Sc2GeSb2Se7 (P-3m1)

This crystal was derived from Sc2GeSb2Te7 (P-3m1; itself made from GeSb4Te7 by substitution) by replacing Te by Se.

Structure relaxed by rev-vdW-DF2 in the program VASP. Also run on that structure: the hybrid HSEsol (VASP) and r2SCAN (GPAW). Relaxed separately: LDA (GPAW).

Computing times, on virtual CPUs of a shared server
Method | k-points | One run
rev-vdW-DF2 (VASP) | 8×8×1 | not given
LDA (GPAW) | 8×8×1 | 5.6 min on 2 CPUs
r2SCAN (GPAW) | 8×8×1 | 27 min on 8 CPUs
HSEsol (VASP) | 5×5×1 | not given
One run is the wall time to compute the 12-atom cell from scratch, at fixed geometry with those k-points, plus any analysis of its bands, orbitals and charges, which differs between methods.

The HSEsol k-mesh misses a band edge, which was reached by a step of 0.14 eV along the rev-vdW-DF2 bands. In rev-vdW-DF2, the valence edge lies off the points of symmetry and was only roughly located, which at times puts the hole mass 10% or more off.

The crystal is trigonal (P-3m1). Its primitive cell in POSCAR format:
Sc2GeSb2Se7
1.0
3.9549 0 0
-1.9774 3.425 0
0 0 22.4154
Sc Ge Sb Se
2 1 2 7
Direct
0.3333 0.6667 0.3476
0.6667 0.3333 0.6524
0 0 0.5
0.6667 0.3333 0.9141
0.3333 0.6667 0.0859
0.3333 0.6667 0.8423
0.6667 0.3333 0.1577
0 0 0.7103
0.6667 0.3333 0.4259
0.3333 0.6667 0.5741
0 0 0
0 0 0.2897

Sc has 6 Se at 2.63 to 2.88 Å; Ge has 6 Se at 2.82 Å; Sb has 6 Se at 2.79 to 2.99 Å.

Property | Method and value
Band gap (eV) | rev-vdW-DF2 gives 0.41, HSEsol gives 0.67, r2SCAN gives 0.55, LDA gives 0.27
Formation energy (eV/atom) | rev-vdW-DF2 gives −0.839, LDA gives −0.827
Volume per atom (Å³) | rev-vdW-DF2 gives 25.30, LDA gives 23.67
Harmonic-mean electron mass (m_e) | rev-vdW-DF2 gives 0.289
Harmonic-mean hole mass (m_e) | rev-vdW-DF2 gives 0.65

In rev-vdW-DF2 the gap is indirect; the valence edge is mainly Se p and Sb s.